Crystal record: RuPbGeTaO6 (F-43m)

This crystal was modelled from ScPb2TaO6 (Fm-3m) by replacing Sc by Fe, then replacing 50% of the Pb by Ge in an ordered pattern, then replacing Fe by Ru.

Method
We optimised the atoms and lattice with plane-wave PBE in GPAW, keeping the symmetry. For comparison we relaxed it with the machine-learned potential PET-OMat-S.

Computing times, on virtual CPUs of a shared server
Method | k-points | One run
PBE (GPAW) | 7×7×7 | 1.8 min on 6 CPUs
LAK (VASP) | 7×7×7 | not given
PET-OMat-S | n/a | under 1 s on 1 CPU
One run is the wall time to compute the 10-atom cell from scratch, at fixed geometry with those k-points, plus any analysis of its bands, orbitals and charges, which differs between methods.

A machine-learned potential finds that this structure, once disturbed, distorts and gains at least 117 meV per atom. The density of states is a broadened average over interpolated bands, and can be 20% or more from the value at the Fermi level itself. PBE often misses the gap of magnetic compounds like this one. The spins were started parallel, and another order may lie lower.

Structure
The crystal is cubic, F-43m (No. 216), with a = 7.985 Å. Its sites are O 24f (0, 0, 0.250); Ru 4a (0, 0, 0); Ta 4b (0, 0, 1/2); Ge 4d (1/4, 1/4, 3/4); Pb 4c (1/4, 1/4, 1/4).

Stability
At 0 K, PET-OMat-S finds it unstable, with imaginary vibration at the zone centre (down to 170i cm⁻¹).

Properties
Property | PBE | PET-OMat-S
Formation energy (eV/atom) | −1.433 | n/a
Spin moment per atom (μB) | 0.10 | n/a
Volume per atom (Å³) | 12.73 | 12.73
Density of states at E_F (states/eV per atom) | 0.33 | n/a

It has no band gap in PBE, and the states at the Fermi level are mainly Ru d.